Relaxed structures: HfH2Se2

In HfH2Se2, a fraction x of the Se atoms was replaced by S. Every composition used one cell of 10 atoms with 4 of these sites, and the atoms and the lattice relaxed.

HfH2Se2 (C2/m), relaxed in r2SCAN+D3(BJ) (our DFT code):
{"group": "C2/m", "cell": {"a": 6.499, "b": 3.759, "c": 8.675, "beta": 90.83}, "sites": [["H", "4i", 0.0465, 0, 0.5255], ["Hf", "2a", 0, 0, 0], ["Se", "4i", 0.1698, 0.5, 0.1794]]}

HfH2Se2 (C2/m), relaxed in rVV10 (our DFT code):
{"group": "C2/m", "cell": {"a": 6.566, "b": 3.799, "c": 8.489, "beta": 91.43}, "sites": [["H", "4i", 0.0469, 0, 0.5262], ["Hf", "2a", 0, 0, 0], ["Se", "4i", 0.1723, 0.5, 0.1869]]}

HfH2Se2 (C2/m), relaxed in r2SCAN+D3(BJ)-ATM (our DFT code):
{"group": "C2/m", "cell": {"a": 6.502, "b": 3.76, "c": 8.823, "beta": 90.91}, "sites": [["H", "4i", 0.0461, 0, 0.5255], ["Hf", "2a", 0, 0, 0], ["Se", "4i", 0.1702, 0.5, 0.1764]]}

HfH2Se2 (C2/m), relaxed in vdW-DF-cx (SIESTA):
{"group": "C2/m", "cell": {"a": 6.454, "b": 3.733, "c": 9.07, "beta": 90.05}, "sites": [["H", "4i", 0.0514, 0, 0.5229], ["Hf", "2a", 0, 0, 0], ["Se", "4i", 0.1666, 0.5, 0.1738]]}

Hf2H4Se3S (Cm), relaxed in rVV10 (our DFT code):
{"group": "Cm", "cell": {"a": 17.903, "b": 3.766, "c": 6.509, "beta": 110.04}, "sites": [["H", "2a", 0.2348, 0, 0.2537], ["H", "2a", 0.237, 0.5, 0.8203], ["H", "2a", 0.2605, 0, 0.1836], ["H", "2a", 0.2613, 0.5, 0.7465], ["Hf", "2a", 0.0029, 0.5, 0.5035], ["Hf", "2a", 0.0041, 0, 0.9999], ["S", "2a", 0.0859, 0.5, 0.913], ["Se", "2a", 0.0984, 0, 0.4248], ["Se", "2a", 0.4068, 0.5, 0.5758], ["Se", "2a", 0.4082, 0, 0.0789]]}

Hf2H4Se3S (Cm), relaxed in r2SCAN+D3(BJ)-ATM (our DFT code):
{"group": "Cm", "cell": {"a": 18.539, "b": 3.729, "c": 6.446, "beta": 109.52}, "sites": [["H", "2a", 0.2383, 0, 0.2536], ["H", "2a", 0.2392, 0.5, 0.8135], ["H", "2a", 0.2631, 0, 0.1837], ["H", "2a", 0.2652, 0.5, 0.7471], ["Hf", "2a", 0.4966, 0.5, 0.0002], ["Hf", "2a", 0.4972, 0, 0.4962], ["S", "2a", 0.4183, 0, 0.0891], ["Se", "2a", 0.0869, 0.5, 0.9175], ["Se", "2a", 0.0879, 0, 0.4205], ["Se", "2a", 0.4073, 0.5, 0.5787]]}

HfH2SeS (C2/m), relaxed in r2SCAN+D3(BJ)-ATM (our DFT code):
{"group": "C2/m", "cell": {"a": 18.255, "b": 3.696, "c": 6.391, "beta": 109.62}, "sites": [["H", "4i", 0.2351, 0, 0.2363], ["H", "4i", 0.2386, 0.5, 0.8306], ["Hf", "2a", 0, 0, 0], ["Hf", "2d", 0, 0.5, 0.5], ["S", "4i", 0.081, 0.5, 0.9103], ["Se", "4i", 0.093, 0, 0.4238]]}

HfH2SeS (C2/m), relaxed in vdW-DF-cx (SIESTA):
{"group": "C2/m", "cell": {"a": 18.665, "b": 3.664, "c": 6.339, "beta": 109.31}, "sites": [["H", "4i", 0.2371, 0, 0.2572], ["H", "4i", 0.2426, 0.5, 0.8326], ["Hf", "2a", 0, 0, 0], ["Hf", "2d", 0, 0.5, 0.5], ["S", "4i", 0.0801, 0.5, 0.9107], ["Se", "4i", 0.092, 0, 0.424]]}

Hf2H4SeS3 (Cm), relaxed in r2SCAN+D3(BJ)-ATM (our DFT code):
{"group": "Cm", "cell": {"a": 18.226, "b": 3.666, "c": 6.341, "beta": 109.37}, "sites": [["H", "2a", 0.2372, 0, 0.3131], ["H", "2a", 0.2374, 0.5, 0.7609], ["H", "2a", 0.2592, 0.5, 0.6806], ["H", "2a", 0.2629, 0, 0.2432], ["Hf", "2a", 0.0024, 0.5, 0.5041], ["Hf", "2a", 0.003, 0, 0.0007], ["S", "2a", 0.0843, 0, 0.4126], ["S", "2a", 0.0851, 0.5, 0.9157], ["S", "2a", 0.4198, 0.5, 0.5897], ["Se", "2a", 0.4087, 0, 0.0794]]}

HfH2S2 (C2/m), relaxed in r2SCAN+D3(BJ)-ATM (our DFT code):
{"group": "C2/m", "cell": {"a": 6.292, "b": 3.636, "c": 8.524, "beta": 91.21}, "sites": [["H", "4i", 0.0514, 0, 0.5223], ["Hf", "2a", 0, 0, 0], ["S", "4i", 0.1713, 0.5, 0.1684]]}
